Relaxed structures: CeRhIn5

Biaxial strain was applied to CeRhIn5 in the (001) plane. Positive strain is tensile. Indices refer to the conventional cell of the ordered crystal (P4/mmm). The atoms and the rest of the lattice relaxed, so that the only stress is the imposed one.

CeRhIn5 (P4/mmm), spin-polarized, relaxed in PBE (VASP):
{"group": "P4/mmm", "cell": {"a": 4.713, "c": 7.574}, "sites": [["Ce", "1a", 0, 0, 0], ["In", "1c", 0.5, 0.5, 0], ["In", "4i", 0, 0.5, 0.3033], ["Rh", "1b", 0, 0, 0.5]]}

CeRhIn5 (P4/mmm), -1.2% biaxial strain in the (001) plane, spin-polarized, relaxed in PBE (VASP):
{"group": "P4/mmm", "cell": {"a": 4.656, "c": 7.647}, "sites": [["Ce", "1a", 0, 0, 0], ["In", "1c", 0.5, 0.5, 0], ["In", "4i", 0, 0.5, 0.3033], ["Rh", "1b", 0, 0, 0.5]]}

CeRhIn5 (P4/mmm), -2.4% biaxial strain in the (001) plane, spin-polarized, relaxed in PBE (VASP):
{"group": "P4/mmm", "cell": {"a": 4.599, "c": 7.721}, "sites": [["Ce", "1a", 0, 0, 0], ["In", "1c", 0.5, 0.5, 0], ["In", "4i", 0, 0.5, 0.3033], ["Rh", "1b", 0, 0, 0.5]]}

CeRhIn5 (P4/mmm), -3.6% biaxial strain in the (001) plane, spin-polarized, relaxed in PBE (VASP):
{"group": "P4/mmm", "cell": {"a": 4.543, "c": 7.802}, "sites": [["Ce", "1a", 0, 0, 0], ["In", "1c", 0.5, 0.5, 0], ["In", "4i", 0, 0.5, 0.3031], ["Rh", "1b", 0, 0, 0.5]]}

CeRhIn5 (P4/mmm), -3.6% biaxial strain in the (001) plane, other dimensions held, spin-polarized, relaxed in PBE (VASP):
{"group": "P4/mmm", "cell": {"a": 4.543, "c": 7.574}, "sites": [["Ce", "1a", 0, 0, 0], ["In", "1c", 0.5, 0.5, 0], ["In", "4i", 0, 0.5, 0.3017], ["Rh", "1b", 0, 0, 0.5]]}
